Al4BAs5 (R3m)

The starting structure is that of AlAs (F-43m), with 1/5 of the Al replaced by B in one ordered arrangement.

The geometry is from r2SCAN (our DFT code, 500 eV cutoff) under symmetry constraints. Values from the hybrid HSE06 (our DFT code), PBEsol (our DFT code) and the machine-learned potential SevenNet-0 follow a separate relaxation.

Computing times, on virtual CPUs of a shared AMD EPYC server
Method | k-points | One run
r2SCAN (our DFT code) | 8×8×8 | 3 min on 1 CPU
r2SCAN (VASP) | 8×8×8 | not given
PBEsol (our DFT code) | 8×8×8 | 2.1 min on 1 CPU
LAK (VASP) | 8×8×8 | not given
TM (VASP) | 8×8×8 | not given
DD-r2SCANH (our DFT code) | 4×4×4 | 64 s on 2 CPUs
HSE06 (our DFT code) | 8×8×8 | 62 s on 16 CPUs
SevenNet-0 | n/a | under 1 s on 1 CPU
One run is the wall time to compute the 10-atom cell from scratch, at fixed geometry with those k-points, plus any analysis of its bands, orbitals and charges, which differs between methods. One run of DD-r2SCANH (our DFT code) leaves out the run for its permittivity.

Property | r2SCAN | HSE06 | PBEsol | SevenNet-0
Band gap (eV) | 0.64 | 1.04 | 0.35 | n/a
Formation energy (eV/atom) | −0.388 | −0.378 | −0.219 | −0.276
Volume per atom (Å³) | 21.14 | 21.12 | 21.03 | 21.50
Bulk modulus (GPa) | n/a | n/a | n/a | 69
Harmonic-mean electron mass (m_e) | 0.118 | 0.139 | 0.100 | n/a
Harmonic-mean hole mass (m_e) | 0.21 | 0.23 | 0.17 | n/a
Highest TO phonon at Γ (cm⁻¹) | n/a | n/a | 624 | 521

In r2SCAN the gap is direct; the valence edge is mainly As p; the conduction edge is mainly B s and As s.

At 0 K, PBEsol finds no imaginary vibration at the zone centre.

The crystal is trigonal (R3m). Its primitive cell in POSCAR format:
Al4BAs5
1.0
-1.9504 3.3782 0
1.9504 3.3782 0
-1.9504 -1.1261 -16.0439
B Al As
1 4 5
Direct
0.3983 0.2033 0.805
0.0036 0.9928 0.9891
0.7964 0.4071 0.6107
0.1988 0.6024 0.4036
0.6012 0.7976 0.1964
0.3552 0.2896 0.9344
0.7452 0.5095 0.7643
0.148 0.7041 0.5561
0.5504 0.8992 0.3489
0.9528 0.0944 0.1416

Al has 4 As at 2.42 to 2.46 Å; B has 4 As at 2.08 to 2.34 Å.